Relaxed structures: TaNO

Films of TaNO with (001) faces were cut to different thicknesses. Each has the bulk's composition, and bare surfaces. The in-plane lattice was held at the bulk's, and all atoms relaxed.

TaNO (P21/c), relaxed in LDA (Quantum ESPRESSO):
{"group": "P2_1/c", "cell": {"a": 4.921, "b": 4.995, "c": 5.139, "beta": 99.91}, "sites": [["N", "4e", 0.4404, 0.744, 0.9814], ["O", "4e", 0.0627, 0.1725, 0.8458], ["Ta", "4e", 0.2943, 0.0459, 0.215]]}

TaNO (P21/c), relaxed in PBE (CP2K):
{"group": "P2_1/c", "cell": {"a": 4.977, "b": 5.039, "c": 5.196, "beta": 99.56}, "sites": [["N", "4e", 0.4438, 0.7441, 0.979], ["O", "4e", 0.0619, 0.1757, 0.8476], ["Ta", "4e", 0.2932, 0.0453, 0.2164]]}

The (001) surface of TaNO (P21/c), 5.1 Å film, relaxed in PBE (CP2K) (doubtful: this method may have relaxed the cell to another structure than the given one):
12
Lattice="4.9776 0 0 0 5.0392 0 0 0 17.8839" pbc="T T F"
N 2.577 3.444 6.684
O 0.135 0.904 6.782
Ta 1.366 2.156 7.533
Ta 3.73 4.613 7.63
O 0.277 3.554 8.339
N 2.726 1.078 8.362
O 0.615 1.485 9.545
N 3.143 3.961 9.522
Ta 2.14 0.427 10.254
Ta 4.504 2.883 10.351
O 0.757 4.135 11.102
N 3.292 1.595 11.2

The (001) surface of TaNO (P21/c), 7.6 Å film, relaxed in PBE (CP2K):
18
Lattice="4.9776 0 0 0 5.0392 0 0 0 20.421" pbc="T T F"
N 2.649 3.572 6.566
O 0.43 1.036 6.93
Ta 3.813 4.709 7.542
Ta 1.619 2.334 7.677
O 0.19 3.563 8.267
N 3.026 1.194 8.544
N 2.829 3.783 9.18
O 0.79 1.576 9.619
Ta 4.221 2.778 10.153
Ta 2.095 0.258 10.268
O 0.548 4.095 10.802
N 3.487 1.263 11.241
N 3.29 3.714 11.877
O 1.149 1.044 12.154
Ta 4.697 4.854 12.744
Ta 2.503 2.19 12.879
O 0.908 3.555 13.491
N 3.667 1.053 13.855

The (001) surface of TaNO (P21/c), 10.1 Å film, relaxed in PBE (CP2K):
24
Lattice="4.9776 0 0 0 5.0392 0 0 0 22.9581" pbc="T T F"
N 2.725 3.633 6.537
O 0.544 1.075 6.978
Ta 3.87 4.781 7.535
Ta 1.719 2.42 7.69
O 0.2 3.577 8.213
N 3.165 1.314 8.598
N 2.814 3.873 9.102
O 0.879 1.639 9.666
Ta 4.191 2.757 10.052
Ta 2.132 0.285 10.323
O 0.49 4.13 10.744
N 3.595 1.283 11.284
N 3.167 3.756 11.674
O 1.294 0.909 12.214
Ta 4.631 4.754 12.635
Ta 2.571 2.282 12.907
O 0.906 3.401 13.292
N 3.949 1.166 13.856
N 3.597 3.725 14.36
O 1.584 1.462 14.745
Ta 0.066 2.619 15.268
Ta 2.892 0.258 15.423
O 1.241 3.965 15.98
N 4.037 1.406 16.422
